Relaxed structures: CsRbGa2O4

In CsRbGa2O4, a fraction x of the Ga atoms was replaced by In. Every composition used one cell of 8 atoms with 2 of these sites, and the atoms and the lattice relaxed.

CsRbGa2O4 (I-4), relaxed in PBEsol (our DFT code):
{"group": "I-4", "cell": {"a": 5.83, "c": 7.909}, "sites": [["Cs", "2a", 0, 0, 0], ["Ga", "2b", 0, 0, 0.5], ["Ga", "2c", 0, 0.5, 0.25], ["O", "8g", 0.0993, 0.7521, 0.3729], ["Rb", "2d", 0, 0.5, 0.75]]}

CsRbGa2O4 (I-4), relaxed in r2SCAN+D4 (our DFT code):
{"group": "I-4", "cell": {"a": 5.833, "c": 7.955}, "sites": [["Cs", "2a", 0, 0, 0], ["Ga", "2b", 0, 0, 0.5], ["Ga", "2c", 0, 0.5, 0.25], ["O", "8g", 0.0918, 0.7519, 0.3732], ["Rb", "2d", 0, 0.5, 0.75]]}

CsRbGa2O4 (I-4), relaxed in LDA (CP2K):
{"group": "I-4", "cell": {"a": 5.811, "c": 7.775}, "sites": [["Cs", "2a", 0, 0, 0], ["Ga", "2b", 0, 0, 0.5], ["Ga", "2c", 0, 0.5, 0.25], ["O", "8g", 0.1021, 0.7527, 0.3723], ["Rb", "2d", 0, 0.5, 0.75]]}

CsRbInGaO4 (I-4), relaxed in PBEsol (our DFT code):
{"group": "I-4", "cell": {"a": 6.028, "c": 8.088}, "sites": [["Cs", "2a", 0, 0, 0], ["Ga", "2c", 0, 0.5, 0.25], ["In", "2b", 0, 0, 0.5], ["O", "8g", 0.1219, 0.7367, 0.3665], ["Rb", "2d", 0, 0.5, 0.75]]}

CsRbInGaO4 (I-4), relaxed in r2SCAN+D4 (our DFT code):
{"group": "I-4", "cell": {"a": 6.046, "c": 8.105}, "sites": [["Cs", "2a", 0, 0, 0], ["Ga", "2c", 0, 0.5, 0.25], ["In", "2b", 0, 0, 0.5], ["O", "8g", 0.1161, 0.7362, 0.367], ["Rb", "2d", 0, 0.5, 0.75]]}

CsRbInGaO4 (I-4), relaxed in LDA (CP2K):
{"group": "I-4", "cell": {"a": 6.012, "c": 7.913}, "sites": [["Cs", "2a", 0, 0, 0], ["Ga", "2c", 0, 0.5, 0.25], ["In", "2b", 0, 0, 0.5], ["O", "8g", 0.1247, 0.7372, 0.3656], ["Rb", "2d", 0, 0.5, 0.75]]}

CsRbIn2O4 (I-4), relaxed in PBEsol (our DFT code):
{"group": "I-4", "cell": {"a": 6.213, "c": 8.219}, "sites": [["Cs", "2a", 0, 0, 0], ["In", "2b", 0, 0, 0.5], ["In", "2c", 0, 0.5, 0.25], ["O", "8g", 0.1425, 0.7546, 0.3701], ["Rb", "2d", 0, 0.5, 0.75]]}

CsRbIn2O4 (I-4), relaxed in r2SCAN+D4 (our DFT code):
{"group": "I-4", "cell": {"a": 6.244, "c": 8.205}, "sites": [["Cs", "2a", 0, 0, 0], ["In", "2b", 0, 0, 0.5], ["In", "2c", 0, 0.5, 0.25], ["O", "8g", 0.1381, 0.7546, 0.3701], ["Rb", "2d", 0, 0.5, 0.75]]}

CsRbIn2O4 (I-4), relaxed in LDA (CP2K):
{"group": "I-4", "cell": {"a": 6.198, "c": 8.001}, "sites": [["Cs", "2a", 0, 0, 0], ["In", "2b", 0, 0, 0.5], ["In", "2c", 0, 0.5, 0.25], ["O", "8g", 0.1455, 0.7559, 0.3684], ["Rb", "2d", 0, 0.5, 0.75]]}
